Relaxed structures: InAs

In strained InAs, one In atom in 16 was replaced by Si, Zn or Cd. All runs used one cell of 32 atoms, in which the atoms and the lattice normal to the strained plane relaxed.

Si substituting for In in InAs (Imm2), under +2.25% of biaxial strain in the (110) plane, 1 in 16, relaxed in PBE:
{"group": "Fmm2", "cell": {"a": 17.158, "b": 17.854, "c": 12.625}, "sites": [["As", "8c", 0, 0.1141, 0.6129], ["As", "8c", 0, 0.1271, 0.1222], ["As", "8d", 0.1149, 0, 0.3844], ["As", "8d", 0.1271, 0, 0.8754], ["As", "16e", 0.1249, 0.2477, 0.8711], ["As", "16e", 0.2478, 0.1249, 0.1257], ["In", "4a", 0, 0, 0.0019], ["In", "8b", 0.25, 0.25, 0.0014], ["In", "8c", 0, 0.2471, 0.4977], ["In", "8d", 0.2474, 0, 0.5054], ["In", "16e", 0.1217, 0.1257, 0.2546], ["In", "16e", 0.1253, 0.1213, 0.7483], ["Si", "4a", 0, 0, 0.5006]]}

Zn substituting for In in InAs (Imm2), under +2.25% of biaxial strain in the (110) plane, 1 in 16, relaxed in PBE:
{"group": "Fmm2", "cell": {"a": 17.072, "b": 17.854, "c": 12.625}, "sites": [["As", "8c", 0, 0.1181, 0.6164], ["As", "8c", 0, 0.1257, 0.1233], ["As", "8d", 0.1174, 0, 0.3799], ["As", "8d", 0.1256, 0, 0.8727], ["As", "16e", 0.1244, 0.25, 0.3725], ["As", "16e", 0.2498, 0.1246, 0.1237], ["In", "4a", 0, 0, 0.0018], ["In", "8b", 0.25, 0.25, 0.0018], ["In", "8c", 0, 0.2471, 0.5042], ["In", "8d", 0.2473, 0, 0.4998], ["In", "16e", 0.1226, 0.1249, 0.7493], ["In", "16e", 0.1246, 0.1225, 0.2544], ["Zn", "4a", 0, 0, 0.5021]]}

Cd substituting for In in InAs (Imm2), under +2.25% of biaxial strain in the (110) plane, 1 in 16, relaxed in PBE:
{"group": "Fmm2", "cell": {"a": 17.201, "b": 17.854, "c": 12.625}, "sites": [["As", "8c", 0, 0.1246, 0.124], ["As", "8c", 0, 0.1247, 0.623], ["As", "8d", 0.1238, 0, 0.3736], ["As", "8d", 0.1247, 0, 0.8725], ["As", "16e", 0.1248, 0.2492, 0.3739], ["As", "16e", 0.2492, 0.1248, 0.6229], ["Cd", "4a", 0, 0, 0.5029], ["In", "4a", 0, 0, 0.0016], ["In", "8b", 0.25, 0.25, 0.0016], ["In", "8c", 0, 0.2495, 0.5039], ["In", "8d", 0.2491, 0, 0.4993], ["In", "16e", 0.1236, 0.126, 0.7513], ["In", "16e", 0.1259, 0.1235, 0.2518]]}
